Relaxed structures: Hg6SSe2Te3

In Hg6SSe2Te3, one Te atom in 9 (site 1 of 3) was replaced by P, Sb or I. All runs used one cell of 36 atoms, in which the atoms and the lattice relaxed.

Hg6SSe2Te3 (P1), relaxed in r2SCAN:
36
Lattice="-2.0555 4.4718 8.7214 -9.7779 6.7043 -0.0016 -9.7757 -6.7012 -0.0062" pbc="T T T"
S -8.158 -4.468 0.278
S -8.159 0.001 0.28
S -8.159 4.469 0.281
Hg -13.371 0.002 1.355
Hg -3.595 2.235 1.36
Hg -13.372 4.471 1.356
Te -11.713 -2.232 1.737
Te -1.936 0.001 1.742
Te -11.714 2.237 1.739
Hg -7.346 0.002 2.736
Hg -17.123 2.238 2.733
Hg -7.347 4.47 2.738
Te -15.449 0.004 3.246
Te -15.45 4.472 3.248
Te -5.673 2.236 3.251
Hg -11.024 -2.23 4.464
Hg -11.025 2.238 4.466
Hg -11.026 6.707 4.467
Te -9.319 0.004 4.764
Te -19.096 2.24 4.761
Te -9.32 4.473 4.766
Hg -14.412 0.005 5.898
Hg -4.635 2.238 5.903
Hg -14.413 4.473 5.899
Se -12.924 -2.23 6.311
Se -12.925 2.239 6.312
Se -12.925 6.707 6.314
Hg -8.184 0.004 7.347
Hg -17.961 2.239 7.344
Hg -8.185 4.472 7.349
Se -6.713 2.238 7.635
Se -16.49 4.474 7.632
Se -6.714 6.706 7.637
Hg -11.549 2.238 8.679
Hg -21.327 4.474 8.676
Hg -11.55 6.706 8.68

Hg6SSe2Te3 (started in P1), relaxed in HSE06:
{"group": "Cm", "cell": {"a": 19.474, "b": 4.476, "c": 8.955, "beta": 103.25}, "sites": [["Hg", "2a", 0.0121, 0, 0.996], ["Hg", "2a", 0.1585, 0.5, 0.3131], ["Hg", "2a", 0.1692, 0.5, 0.8433], ["Hg", "2a", 0.3327, 0, 0.155], ["Hg", "2a", 0.3339, 0, 0.6775], ["Hg", "2a", 0.4919, 0.5, 0.5133], ["S", "2a", 0.0855, 0.5, 0.0331], ["Se", "2a", 0.2484, 0, 0.8758], ["Se", "2a", 0.4151, 0.5, 0.7224], ["Te", "2a", 0.0815, 0.5, 0.5459], ["Te", "2a", 0.2493, 0, 0.3729], ["Te", "2a", 0.4215, 0.5, 0.2016]]}

P substituting for Te (site 1 of 3) in Hg6SSe2Te3 (P1), 1 in 9, relaxed in r2SCAN:
36
Lattice="-2.0276 4.4182 8.6408 -9.7628 6.6259 -0.0301 -9.7599 -6.6216 -0.033" pbc="T T T"
Hg -9.719 2.193 0.224
S -8.104 -4.419 0.27
S -8.177 0.027 0.274
S -8.195 4.393 0.28
Hg -13.163 0.274 1.25
Hg -3.629 2.193 1.335
Hg -13.151 4.168 1.28
Te -11.73 -2.178 1.644
Te -1.955 -0.024 1.737
P -11.711 2.212 1.698
Hg -7.352 -0.029 2.716
Hg -17.02 2.206 2.702
Hg -7.362 4.46 2.713
Te -15.331 -0.015 3.114
Te -15.34 4.436 3.117
Te -5.674 2.217 3.227
Hg -11.208 2.217 4.096
Hg -10.994 -2.188 4.343
Hg -10.994 6.61 4.425
Te -9.338 0.069 4.695
Te -19.042 2.22 4.668
Te -9.332 4.349 4.709
Hg -14.335 0.033 5.762
Hg -4.585 2.177 5.844
Hg -14.384 4.428 5.772
Se -12.865 -2.204 6.221
Se -12.83 2.227 6.195
Se -12.871 6.614 6.285
Hg -8.108 0.01 7.229
Hg -17.961 2.197 7.283
Hg -8.186 4.424 7.287
Se -16.436 4.404 7.534
Se -6.673 6.624 7.521
Se -6.66 2.229 7.588
Hg -11.475 2.191 8.598
Hg -21.268 4.444 8.569

P substituting for Te (site 1 of 3) in Hg6SSe2Te3 (P1), 1 in 9, relaxed in PBEsol:
36
Lattice="-2.0098 4.3795 8.5672 -9.6731 6.5667 -0.0283 -9.6692 -6.5609 -0.0329" pbc="T T T"
Hg -9.639 2.179 0.184
S -8.045 -4.376 0.262
S -8.115 0.029 0.268
S -8.124 4.352 0.272
Hg -13.054 0.262 1.273
Hg -3.595 2.177 1.319
Hg -13.046 4.134 1.302
Te -11.625 -2.156 1.638
Te -1.943 -0.025 1.722
P -11.6 2.192 1.683
Hg -7.278 -0.023 2.674
Hg -16.869 2.192 2.658
Hg -7.28 4.411 2.673
Te -15.199 -0.009 3.098
Te -15.206 4.397 3.105
Te -5.62 2.195 3.203
Hg -11.034 2.197 4.057
Hg -10.883 -2.17 4.312
Hg -10.881 6.554 4.38
Te -18.86 2.202 4.626
Te -9.237 0.062 4.656
Te -9.23 4.319 4.667
Hg -14.206 0.037 5.728
Hg -14.248 4.379 5.741
Hg -4.553 2.166 5.806
Se -12.701 2.207 6.12
Se -12.749 -2.18 6.167
Se -12.754 6.558 6.218
Hg -8.046 0.01 7.185
Hg -17.793 2.193 7.221
Hg -8.118 4.374 7.238
Se -6.599 2.206 7.537
Se -16.28 4.372 7.484
Se -6.621 6.565 7.457
Hg -11.396 2.179 8.505
Hg -21.08 4.398 8.499

P substituting for Te (site 1 of 3) in Hg6SSe2Te3 (P1), 1 in 9, relaxed in HSE06:
36
Lattice="-2.0306 4.4239 8.6339 -9.6827 6.6467 -0.0142 -9.6933 -6.6622 0.0024" pbc="T T T"
Hg -9.688 2.207 0.215
S -8.078 -4.444 0.29
S -8.138 0.006 0.291
S -8.142 4.419 0.294
Hg -13.05 0.245 1.321
Hg -3.572 2.209 1.337
Hg -13.038 4.19 1.322
Te -11.653 -2.201 1.704
P -11.636 2.211 1.735
Te -1.957 -0.025 1.758
Hg -7.278 -0.045 2.709
Hg -16.891 2.197 2.718
Hg -7.283 4.465 2.713
Te -15.235 -0.031 3.156
Te -5.634 2.211 3.22
Te -15.234 4.427 3.153
Hg -11.044 2.207 4.128
Hg -10.877 -2.222 4.401
Hg -10.872 6.625 4.457
Te -9.251 0.039 4.703
Te -18.889 2.198 4.709
Te -9.245 4.361 4.715
Hg -14.266 0.005 5.811
Hg -4.581 2.178 5.849
Hg -14.3 4.413 5.815
Se -12.796 -2.238 6.231
Se -12.757 2.204 6.183
Se -12.795 6.622 6.268
Hg -8.08 -0.009 7.258
Hg -17.843 2.198 7.332
Hg -8.148 4.417 7.311
Se -6.654 6.636 7.534
Se -6.633 2.215 7.601
Se -16.328 4.407 7.582
Hg -11.467 2.182 8.599
Hg -21.17 4.431 8.619

Sb substituting for Te (site 1 of 3) in Hg6SSe2Te3 (P1), 1 in 9, relaxed in r2SCAN:
36
Lattice="-2.0418 4.4417 8.6988 -9.8334 6.6566 -0.0286 -9.8318 -6.654 -0.0355" pbc="T T T"
Hg -9.498 -2.234 -0.008
Hg -9.628 2.207 0.11
S -8.158 -4.444 0.28
S -8.17 -0.008 0.263
S -8.188 4.448 0.255
Hg -13.434 0.074 1.253
Hg -13.442 4.37 1.26
Hg -3.651 2.228 1.368
Te -11.787 -2.209 1.696
Te -1.962 -0.001 1.701
Sb -11.825 2.223 1.706
Hg -7.431 0.004 2.736
Hg -17.137 2.214 2.719
Hg -7.433 4.449 2.717
Te -15.497 -0.037 3.196
Te -5.713 2.227 3.242
Te -15.509 4.477 3.189
Hg -11.238 2.229 4.338
Hg -11.053 -2.194 4.411
Hg -11.071 6.635 4.384
Te -19.196 2.216 4.667
Te -9.387 4.403 4.742
Te -9.392 0.053 4.753
Hg -14.432 0.02 5.836
Hg -14.45 4.472 5.833
Hg -4.598 2.179 5.867
Se -12.956 -2.221 6.262
Se -12.969 2.237 6.335
Se -12.929 6.655 6.27
Hg -8.178 -0.003 7.302
Hg -18.076 2.191 7.252
Hg -8.211 4.477 7.3
Se -16.571 4.41 7.529
Se -6.729 2.243 7.555
Se -6.704 6.669 7.597
Hg -21.403 4.459 8.6

Sb substituting for Te (site 1 of 3) in Hg6SSe2Te3 (P1), 1 in 9, relaxed in PBEsol:
36
Lattice="-2.0246 4.4032 8.6211 -9.7413 6.5979 -0.0255 -9.7394 -6.595 -0.0336" pbc="T T T"
Hg -9.429 -2.21 -0.011
Hg -9.543 2.192 0.072
S -8.093 -4.402 0.276
S -8.106 -0.006 0.26
S -8.12 4.407 0.251
Hg -13.313 0.071 1.258
Hg -3.614 2.208 1.346
Hg -13.32 4.331 1.265
Te -11.684 -2.188 1.688
Te -1.949 -0.004 1.689
Sb -11.703 2.202 1.702
Hg -7.347 0.005 2.698
Hg -16.982 2.198 2.684
Hg -7.345 4.405 2.681
Te -15.357 -0.031 3.174
Te -5.655 2.206 3.216
Te -15.366 4.436 3.171
Hg -11.084 2.211 4.319
Hg -10.956 6.581 4.347
Hg -10.945 -2.178 4.374
Te -19.01 2.199 4.629
Te -9.293 0.045 4.705
Te -9.286 4.371 4.695
Hg -14.306 0.018 5.795
Hg -4.562 2.172 5.823
Hg -14.317 4.425 5.793
Se -12.836 -2.198 6.209
Se -12.811 6.598 6.209
Se -12.846 2.214 6.269
Hg -8.118 -0.001 7.246
Hg -17.909 2.184 7.199
Hg -8.146 4.426 7.247
Se -6.668 2.22 7.495
Se -16.417 4.377 7.471
Se -6.654 6.609 7.527
Hg -21.214 4.417 8.536

Sb substituting for Te (site 1 of 3) in Hg6SSe2Te3 (P1), 1 in 9, relaxed in HSE06:
36
Lattice="-2.0586 4.4192 8.7193 -9.8322 6.6289 -0.0124 -9.8328 -6.6297 -0.012" pbc="T T T"
Hg -9.54 -2.213 -0.01
Hg -9.671 2.208 0.109
S -8.187 -4.424 0.293
S -8.184 -0.009 0.279
S -8.193 4.43 0.269
Hg -13.473 0.065 1.304
Hg -13.474 4.349 1.295
Hg -3.637 2.214 1.361
Te -11.788 -2.187 1.744
Te -1.96 -0.022 1.73
Sb -11.819 2.209 1.765
Hg -7.399 0.008 2.729
Hg -17.159 2.206 2.732
Hg -7.41 4.417 2.716
Te -15.515 -0.03 3.244
Te -15.516 4.442 3.234
Te -5.693 2.216 3.252
Hg -11.183 2.214 4.395
Hg -11.052 6.606 4.435
Hg -11.038 -2.193 4.46
Te -19.185 2.202 4.716
Te -9.365 0.04 4.76
Te -9.362 4.385 4.755
Hg -14.462 0.01 5.892
Hg -4.618 2.175 5.894
Hg -14.465 4.443 5.884
Se -12.964 -2.214 6.286
Se -12.976 2.217 6.344
Se -12.942 6.624 6.283
Hg -8.228 -0.004 7.335
Hg -18.091 2.192 7.318
Hg -8.244 4.44 7.342
Se -6.739 2.22 7.587
Se -16.579 4.403 7.584
Se -6.723 6.633 7.626
Hg -21.451 4.423 8.654

I substituting for Te (site 1 of 3) in Hg6SSe2Te3 (P1), 1 in 9, relaxed in r2SCAN:
36
Lattice="-2.0577 4.5071 8.7383 -9.793 6.7779 -0.0135 -9.7798 -6.7588 -0.0026" pbc="T T T"
S -8.223 -4.496 0.249
S -8.146 -0.003 0.286
S -8.152 4.515 0.275
Hg -13.588 -0.23 1.345
Hg -3.547 2.244 1.35
Hg -13.615 4.769 1.359
Te -11.714 -2.235 1.746
Te -1.918 -0.02 1.726
I -11.768 2.272 1.759
Hg -7.275 0.02 2.73
Hg -17.231 2.263 2.673
Hg -7.306 4.495 2.723
Te -15.542 0.052 3.288
Te -5.657 2.268 3.255
Te -15.544 4.483 3.319
Hg -11.053 -2.272 4.488
Hg -11.115 6.809 4.454
Te -9.307 -0.04 4.748
Te -9.324 4.594 4.747
Te -19.142 2.266 4.768
Hg -10.833 2.271 4.769
Hg -14.419 -0.023 5.921
Hg -4.63 2.283 5.911
Hg -14.325 4.54 5.931
Se -12.948 -2.246 6.337
Se -12.966 2.252 6.321
Se -12.947 6.811 6.366
Hg -17.938 2.272 7.34
Hg -8.163 4.505 7.329
Hg -8.23 -0.02 7.379
Se -6.74 2.232 7.628
Se -16.501 4.543 7.603
Se -6.727 6.769 7.655
Hg -11.309 6.755 8.507
Hg -11.553 2.294 8.649
Hg -21.28 4.487 8.616

I substituting for Te (site 1 of 3) in Hg6SSe2Te3 (P1), 1 in 9, relaxed in PBEsol:
36
Lattice="-2.0552 4.4697 8.6387 -9.7132 6.7188 0.0041 -9.7009 -6.7009 0.0123" pbc="T T T"
S -8.157 -4.462 0.267
S -8.1 -0.004 0.296
S -8.105 4.481 0.288
Hg -3.534 2.228 1.341
Hg -13.453 -0.196 1.353
Hg -13.473 4.69 1.354
Te -11.625 -2.219 1.739
Te -1.913 -0.014 1.717
I -11.676 2.252 1.745
Hg -7.213 0.018 2.704
Hg -17.057 2.245 2.68
Hg -7.238 4.458 2.7
Te -5.617 2.247 3.226
Te -15.41 0.046 3.277
Te -15.41 4.451 3.296
Hg -10.984 6.742 4.439
Hg -10.945 -2.247 4.456
Te -9.234 -0.032 4.689
Te -18.979 2.25 4.733
Hg -10.771 2.252 4.693
Te -9.243 4.542 4.695
Hg -14.306 -0.016 5.893
Hg -4.595 2.263 5.861
Hg -14.243 4.496 5.899
Se -12.847 -2.225 6.267
Se -12.868 2.236 6.255
Se -12.855 6.746 6.286
Hg -8.188 -0.015 7.309
Hg -17.83 2.247 7.307
Hg -8.133 4.468 7.282
Se -6.703 2.214 7.533
Se -16.394 4.503 7.535
Se -6.692 6.709 7.565
Hg -11.274 6.704 8.446
Hg -11.477 2.261 8.58
Hg -21.154 4.462 8.578

I substituting for Te (site 1 of 3) in Hg6SSe2Te3 (P1), 1 in 9, relaxed in HSE06:
36
Lattice="-2.0674 4.4976 8.7621 -9.7942 6.7483 0.0049 -9.7901 -6.7424 0.0047" pbc="T T T"
S -8.223 -4.49 0.28
S -8.17 -0.002 0.29
S -8.166 4.499 0.296
Hg -13.582 -0.222 1.35
Hg -3.569 2.245 1.36
Hg -13.591 4.732 1.353
Te -11.733 -2.236 1.785
Te -1.935 -0.012 1.769
I -11.772 2.254 1.782
Hg -7.297 0.022 2.728
Hg -17.184 2.254 2.71
Hg -7.294 4.476 2.736
Te -15.524 0.031 3.311
Te -5.662 2.246 3.271
Te -15.527 4.479 3.319
Hg -11.031 -2.259 4.522
Hg -11.059 6.771 4.51
Te -9.302 -0.035 4.768
Te -19.127 2.251 4.79
Hg -10.86 2.252 4.78
Te -9.313 4.547 4.764
Hg -4.64 2.272 5.938
Hg -14.44 -0.024 5.963
Hg -14.387 4.508 5.953
Se -12.946 -2.246 6.347
Se -12.967 2.243 6.345
Se -12.951 6.763 6.369
Hg -8.267 -0.009 7.413
Hg -17.988 2.258 7.379
Hg -8.199 4.499 7.368
Se -6.752 2.23 7.649
Se -16.528 4.521 7.649
Se -6.735 6.748 7.685
Hg -11.362 6.746 8.529
Hg -11.614 2.274 8.705
Hg -21.374 4.481 8.699
